Crystal record: Pt9Al2Ga (P-3m1)

Pt9Al2Ga was derived from Pt3Al (Pm-3m) by replacing 33.3% of the Al by Ga in an ordered pattern.

Structure relaxed by r2SCAN in our DFT code. Relaxed separately: the hybrid HSE06 (our DFT code), PBEsol (our DFT code) and the machine-learned potential PET-OMat-S.

Computing times, on virtual CPUs of a shared AMD EPYC server
Method | k-points | One run
r2SCAN (our DFT code) | 7×7×5 | 54 s on 1 CPU
r2SCAN (VASP) | 7×7×5 | not given
PBEsol (our DFT code) | 7×7×5 | 39 s on 1 CPU
r2SCAN+rVV10 (VASP) | 7×7×5 | not given
mBEEF (VASP) | 7×7×5 | not given
HSE06 (our DFT code) | 7×7×5 | 54 s on 8 CPUs
HSE12s (our DFT code) | 7×7×5 | 50 s on 8 CPUs
PET-OMat-S | n/a | under 1 s on 1 CPU
One run is the wall time to compute the 12-atom cell from scratch, at fixed geometry with those k-points, plus any analysis of its bands, orbitals and charges, which differs between methods.

HSE06 tends to make a metal's bands too wide and its moments too large, so a GGA is often nearer to measurement. The density of states is a broadened average over interpolated bands, and can be 20% or more from the value at the Fermi level itself.

{"space_group": "P-3m1 (No. 164)", "abc_angstrom": [5.511, 5.511, 6.744], "angles": [90, 90, 120], "sites": [["Ga", "1a", 0, 0, 0], ["Al", "2d", 0.6667, 0.3333, 0.3346], ["Pt", "3e", 0, 0.5, 0], ["Pt", "6i", 0.1673, 0.3346, 0.3348]]}

Property | r2SCAN | HSE06 | PBEsol | PET-OMat-S
Formation energy (eV/atom) | −0.634 | −0.755 | −0.621 | −0.610
Volume per atom (Å³) | 14.78 | 14.67 | 14.60 | 15.12
Bulk modulus (GPa) | n/a | n/a | 252 | 213
Density of states within 0.4 eV of E_F (states/eV per atom) | 0.57 | 0.48 | 0.58 | n/a
Shear modulus (GPa) | n/a | n/a | 103 | 77
Debye temperature from elasticity (K) | n/a | n/a | 328 | 285

It has no band gap in r2SCAN, and the states at the Fermi level are mainly Pt d. It has none in HSE06 or HSE12s either.

At 0 K, r2SCAN finds no imaginary vibration at the zone centre.